Relaxed structures: NbSi2

In NbSi2, a fraction x of the Nb atoms was replaced by Ti. Every composition used one cell of 12 atoms with 4 of these sites, and the atoms and the lattice relaxed.

NbSi2 (P21/m), relaxed in r2SCAN:
{"group": "P2_1/m", "cell": {"a": 3.545, "b": 3.568, "c": 7.328, "beta": 103.97}, "sites": [["Nb", "2e", 0.1102, 0.25, 0.2198], ["Si", "2e", 0.2493, 0.75, 0.4987], ["Si", "2e", 0.4428, 0.25, 0.8862]]}

NbSi2 (P21/m), relaxed in PBEsol:
{"group": "P2_1/m", "cell": {"a": 3.534, "b": 3.561, "c": 7.247, "beta": 104.11}, "sites": [["Nb", "2e", 0.1088, 0.75, 0.2178], ["Si", "2e", 0.2493, 0.25, 0.4985], ["Si", "2e", 0.4418, 0.75, 0.8835]]}

NbSi2 (P21/m), relaxed in HSE06:
{"group": "P2_1/m", "cell": {"a": 3.534, "b": 3.559, "c": 7.285, "beta": 104.01}, "sites": [["Nb", "2e", 0.1103, 0.25, 0.2198], ["Si", "2e", 0.2493, 0.75, 0.4985], ["Si", "2e", 0.4415, 0.25, 0.8837]]}

TiNb3Si8 (Cm), relaxed in PBEsol:
{"group": "Cm", "cell": {"a": 7.07, "b": 7.131, "c": 7.148, "beta": 104.33}, "sites": [["Nb", "2a", 0.1781, 0.5, 0.2148], ["Nb", "4b", 0.0711, 0.251, 0.7845], ["Si", "2a", 0.0017, 0, 0.4969], ["Si", "2a", 0.3452, 0, 0.8888], ["Si", "2a", 0.3486, 0.5, 0.8865], ["Si", "2a", 0.4968, 0, 0.4972], ["Si", "4b", 0.2488, 0.2482, 0.4955], ["Si", "4b", 0.4056, 0.2504, 0.1221], ["Ti", "2a", 0.1787, 0, 0.2117]]}

TiNbSi4 (P-1), relaxed in PBEsol:
{"group": "P-1", "cell": {"a": 5.029, "b": 5.03, "c": 7.021, "alpha": 100.22, "beta": 100.14, "gamma": 90.92}, "sites": [["Nb", "2i", 0.0718, 0.3238, 0.7892], ["Si", "2i", 0.097, 0.8475, 0.8802], ["Si", "2i", 0.2534, 0.5002, 0.4991], ["Si", "2i", 0.2544, 0.0006, 0.5008], ["Si", "2i", 0.4058, 0.6569, 0.1173], ["Ti", "2i", 0.4258, 0.1785, 0.2083]]}

TiNbSi4 (P-1), relaxed in HSE06:
{"group": "P-1", "cell": {"a": 5.027, "b": 5.031, "c": 7.057, "alpha": 100.15, "beta": 100.1, "gamma": 90.87}, "sites": [["Nb", "2i", 0.0716, 0.3235, 0.788], ["Si", "2i", 0.0971, 0.8475, 0.8812], ["Si", "2i", 0.2537, 0.5006, 0.4996], ["Si", "2i", 0.2542, 0.0008, 0.5001], ["Si", "2i", 0.4052, 0.6563, 0.1163], ["Ti", "2i", 0.426, 0.1785, 0.2094]]}

Ti3NbSi8 (Cm), relaxed in r2SCAN:
{"group": "Cm", "cell": {"a": 7.055, "b": 7.172, "c": 7.027, "beta": 104.52}, "sites": [["Nb", "2a", 0.3223, 0.5, 0.7891], ["Si", "2a", 0.0007, 0, 0.4955], ["Si", "2a", 0.1535, 0.5, 0.1219], ["Si", "2a", 0.1572, 0, 0.1199], ["Si", "2a", 0.497, 0, 0.4956], ["Si", "4b", 0.0973, 0.2504, 0.8893], ["Si", "4b", 0.2492, 0.2484, 0.4968], ["Ti", "2a", 0.3228, 0, 0.7916], ["Ti", "4b", 0.4268, 0.2509, 0.2071]]}
